Relaxed structures: In2GaAl3N6

In In2GaAl3N6, every N atom was replaced by P, As or Sb. Each began in the structure of In2GaAl3N6, and the atoms and the lattice relaxed within its symmetry.

In2GaAl3N6 (P3m1), relaxed in r2SCAN (our DFT code):
{"group": "P3m1", "cell": {"a": 3.255, "c": 15.991}, "sites": [["Al", "1b", "1/3", "2/3", 0.0149], ["Al", "1b", "1/3", "2/3", 0.3207], ["Al", "1c", "2/3", "1/3", 0.1679], ["Ga", "1b", "1/3", "2/3", 0.6675], ["In", "1c", "2/3", "1/3", 0.4929], ["In", "1c", "2/3", "1/3", 0.8433], ["N", "1b", "1/3", "2/3", 0.1326], ["N", "1b", "1/3", "2/3", 0.4373], ["N", "1b", "1/3", "2/3", 0.7879], ["N", "1c", "2/3", "1/3", 0.2855], ["N", "1c", "2/3", "1/3", 0.6292], ["N", "1c", "2/3", "1/3", 0.9803]]}

In2GaAl3N6 (P3m1), relaxed in PBEsol (our DFT code):
{"group": "P3m1", "cell": {"a": 3.255, "c": 15.974}, "sites": [["Al", "1b", "1/3", "2/3", 0.0144], ["Al", "1b", "1/3", "2/3", 0.3207], ["Al", "1c", "2/3", "1/3", 0.1677], ["Ga", "1b", "1/3", "2/3", 0.6674], ["In", "1c", "2/3", "1/3", 0.4932], ["In", "1c", "2/3", "1/3", 0.8433], ["N", "1b", "1/3", "2/3", 0.1325], ["N", "1b", "1/3", "2/3", 0.4378], ["N", "1b", "1/3", "2/3", 0.7881], ["N", "1c", "2/3", "1/3", 0.2857], ["N", "1c", "2/3", "1/3", 0.6293], ["N", "1c", "2/3", "1/3", 0.98]]}

In2GaAl3N6 (P3m1), relaxed in SOGGA (VASP):
{"group": "P3m1", "cell": {"a": 3.249, "c": 15.943}, "sites": [["Al", "1b", "1/3", "2/3", 0.0143], ["Al", "1b", "1/3", "2/3", 0.3206], ["Al", "1c", "2/3", "1/3", 0.1676], ["Ga", "1b", "1/3", "2/3", 0.6674], ["In", "1c", "2/3", "1/3", 0.4934], ["In", "1c", "2/3", "1/3", 0.8432], ["N", "1b", "1/3", "2/3", 0.1325], ["N", "1b", "1/3", "2/3", 0.4379], ["N", "1b", "1/3", "2/3", 0.7879], ["N", "1c", "2/3", "1/3", 0.2857], ["N", "1c", "2/3", "1/3", 0.6295], ["N", "1c", "2/3", "1/3", 0.9799]]}

In2GaAl3P6 (P3m1), relaxed in r2SCAN (our DFT code):
{"group": "P3m1", "cell": {"a": 3.958, "c": 19.604}, "sites": [["Al", "1b", "1/3", "2/3", 0.0072], ["Al", "1b", "1/3", "2/3", 0.3277], ["Al", "1c", "2/3", "1/3", 0.1677], ["Ga", "1b", "1/3", "2/3", 0.6677], ["In", "1c", "2/3", "1/3", 0.4989], ["In", "1c", "2/3", "1/3", 0.8385], ["P", "1b", "1/3", "2/3", 0.1287], ["P", "1b", "1/3", "2/3", 0.4482], ["P", "1b", "1/3", "2/3", 0.7882], ["P", "1c", "2/3", "1/3", 0.2891], ["P", "1c", "2/3", "1/3", 0.6292], ["P", "1c", "2/3", "1/3", 0.9689]]}

In2GaAl3P6 (P3m1), relaxed in PBEsol (our DFT code):
{"group": "P3m1", "cell": {"a": 3.948, "c": 19.528}, "sites": [["Al", "1b", "1/3", "2/3", 0.007], ["Al", "1b", "1/3", "2/3", 0.3276], ["Al", "1c", "2/3", "1/3", 0.1675], ["Ga", "1b", "1/3", "2/3", 0.6675], ["In", "1c", "2/3", "1/3", 0.4991], ["In", "1c", "2/3", "1/3", 0.8384], ["P", "1b", "1/3", "2/3", 0.1287], ["P", "1b", "1/3", "2/3", 0.4485], ["P", "1b", "1/3", "2/3", 0.7882], ["P", "1c", "2/3", "1/3", 0.2893], ["P", "1c", "2/3", "1/3", 0.6293], ["P", "1c", "2/3", "1/3", 0.9687]]}

In2GaAl3P6 (P3m1), relaxed in SOGGA (VASP):
{"group": "P3m1", "cell": {"a": 3.936, "c": 19.466}, "sites": [["Al", "1b", "1/3", "2/3", 0.0069], ["Al", "1b", "1/3", "2/3", 0.3277], ["Al", "1c", "2/3", "1/3", 0.1675], ["Ga", "1b", "1/3", "2/3", 0.6675], ["In", "1c", "2/3", "1/3", 0.4993], ["In", "1c", "2/3", "1/3", 0.8384], ["P", "1b", "1/3", "2/3", 0.1287], ["P", "1b", "1/3", "2/3", 0.4487], ["P", "1b", "1/3", "2/3", 0.7881], ["P", "1c", "2/3", "1/3", 0.2893], ["P", "1c", "2/3", "1/3", 0.6295], ["P", "1c", "2/3", "1/3", 0.9685]]}

In2GaAl3As6 (P3m1), relaxed in r2SCAN (our DFT code):
{"group": "P3m1", "cell": {"a": 4.1, "c": 20.319}, "sites": [["Al", "1b", "1/3", "2/3", 0.007], ["Al", "1b", "1/3", "2/3", 0.3279], ["Al", "1c", "2/3", "1/3", 0.1677], ["As", "1b", "1/3", "2/3", 0.1286], ["As", "1b", "1/3", "2/3", 0.4485], ["As", "1b", "1/3", "2/3", 0.7885], ["As", "1c", "2/3", "1/3", 0.2892], ["As", "1c", "2/3", "1/3", 0.6289], ["As", "1c", "2/3", "1/3", 0.9686], ["Ga", "1b", "1/3", "2/3", 0.6677], ["In", "1c", "2/3", "1/3", 0.4988], ["In", "1c", "2/3", "1/3", 0.8385]]}

In2GaAl3As6 (P3m1), relaxed in PBEsol (our DFT code):
{"group": "P3m1", "cell": {"a": 4.094, "c": 20.262}, "sites": [["Al", "1b", "1/3", "2/3", 0.0067], ["Al", "1b", "1/3", "2/3", 0.3279], ["Al", "1c", "2/3", "1/3", 0.1675], ["As", "1b", "1/3", "2/3", 0.1286], ["As", "1b", "1/3", "2/3", 0.4488], ["As", "1b", "1/3", "2/3", 0.7886], ["As", "1c", "2/3", "1/3", 0.2893], ["As", "1c", "2/3", "1/3", 0.629], ["As", "1c", "2/3", "1/3", 0.9684], ["Ga", "1b", "1/3", "2/3", 0.6676], ["In", "1c", "2/3", "1/3", 0.499], ["In", "1c", "2/3", "1/3", 0.8385]]}

In2GaAl3As6 (P3m1), relaxed in SOGGA (VASP):
{"group": "P3m1", "cell": {"a": 4.085, "c": 20.212}, "sites": [["Al", "1b", "1/3", "2/3", 0.0066], ["Al", "1b", "1/3", "2/3", 0.3279], ["Al", "1c", "2/3", "1/3", 0.1675], ["As", "1b", "1/3", "2/3", 0.1285], ["As", "1b", "1/3", "2/3", 0.449], ["As", "1b", "1/3", "2/3", 0.7885], ["As", "1c", "2/3", "1/3", 0.2894], ["As", "1c", "2/3", "1/3", 0.6292], ["As", "1c", "2/3", "1/3", 0.9682], ["Ga", "1b", "1/3", "2/3", 0.6675], ["In", "1c", "2/3", "1/3", 0.4992], ["In", "1c", "2/3", "1/3", 0.8384]]}

In2GaAl3Sb6 (P3m1), relaxed in r2SCAN (our DFT code):
{"group": "P3m1", "cell": {"a": 4.434, "c": 21.987}, "sites": [["Al", "1b", "1/3", "2/3", 0.0055], ["Al", "1b", "1/3", "2/3", 0.3294], ["Al", "1c", "2/3", "1/3", 0.1677], ["Ga", "1b", "1/3", "2/3", 0.6676], ["In", "1c", "2/3", "1/3", 0.4999], ["In", "1c", "2/3", "1/3", 0.8374], ["Sb", "1b", "1/3", "2/3", 0.1278], ["Sb", "1b", "1/3", "2/3", 0.4509], ["Sb", "1b", "1/3", "2/3", 0.7887], ["Sb", "1c", "2/3", "1/3", 0.2899], ["Sb", "1c", "2/3", "1/3", 0.6289], ["Sb", "1c", "2/3", "1/3", 0.9664]]}

In2GaAl3Sb6 (P3m1), relaxed in PBEsol (our DFT code):
{"group": "P3m1", "cell": {"a": 4.419, "c": 21.875}, "sites": [["Al", "1b", "1/3", "2/3", 0.0053], ["Al", "1b", "1/3", "2/3", 0.3294], ["Al", "1c", "2/3", "1/3", 0.1676], ["Ga", "1b", "1/3", "2/3", 0.667], ["In", "1c", "2/3", "1/3", 0.5004], ["In", "1c", "2/3", "1/3", 0.8374], ["Sb", "1b", "1/3", "2/3", 0.1279], ["Sb", "1b", "1/3", "2/3", 0.4512], ["Sb", "1b", "1/3", "2/3", 0.7884], ["Sb", "1c", "2/3", "1/3", 0.2901], ["Sb", "1c", "2/3", "1/3", 0.6292], ["Sb", "1c", "2/3", "1/3", 0.9663]]}

In2GaAl3Sb6 (P3m1), relaxed in SOGGA (VASP):
{"group": "P3m1", "cell": {"a": 4.408, "c": 21.812}, "sites": [["Al", "1b", "1/3", "2/3", 0.0051], ["Al", "1b", "1/3", "2/3", 0.3296], ["Al", "1c", "2/3", "1/3", 0.1675], ["Ga", "1b", "1/3", "2/3", 0.667], ["In", "1c", "2/3", "1/3", 0.5006], ["In", "1c", "2/3", "1/3", 0.8371], ["Sb", "1b", "1/3", "2/3", 0.1278], ["Sb", "1b", "1/3", "2/3", 0.4515], ["Sb", "1b", "1/3", "2/3", 0.7884], ["Sb", "1c", "2/3", "1/3", 0.2902], ["Sb", "1c", "2/3", "1/3", 0.6293], ["Sb", "1c", "2/3", "1/3", 0.9659]]}
